Relaxed structures: Nb3WPd4Si4

In Nb3WPd4Si4, every Pd atom was replaced by Ni, Ir or Pt. Each began in the structure of Nb3WPd4Si4, and the atoms and the lattice relaxed within its symmetry.

Nb3WNi4Si4 (Pm), held on the lattice of Nb3WPd4Si4, relaxed in PBEsol (VASP):
{"group": "Pm", "cell": {"a": 6.393, "b": 3.705, "c": 7.425, "beta": 90.42}, "sites": [["Nb", "1a", 0.4814, 0, 0.8398], ["Nb", "1a", 0.9767, 0, 0.6672], ["Nb", "1b", 0.0184, 0.5, 0.3305], ["Ni", "1a", 0.3463, 0, 0.4306], ["Ni", "1a", 0.8432, 0, 0.0716], ["Ni", "1b", 0.1608, 0.5, 0.9315], ["Ni", "1b", 0.6512, 0.5, 0.5682], ["Si", "1a", 0.2187, 0, 0.1254], ["Si", "1a", 0.7095, 0, 0.3739], ["Si", "1b", 0.2832, 0.5, 0.6215], ["Si", "1b", 0.7883, 0.5, 0.8827], ["W", "1b", 0.5223, 0.5, 0.157]]}
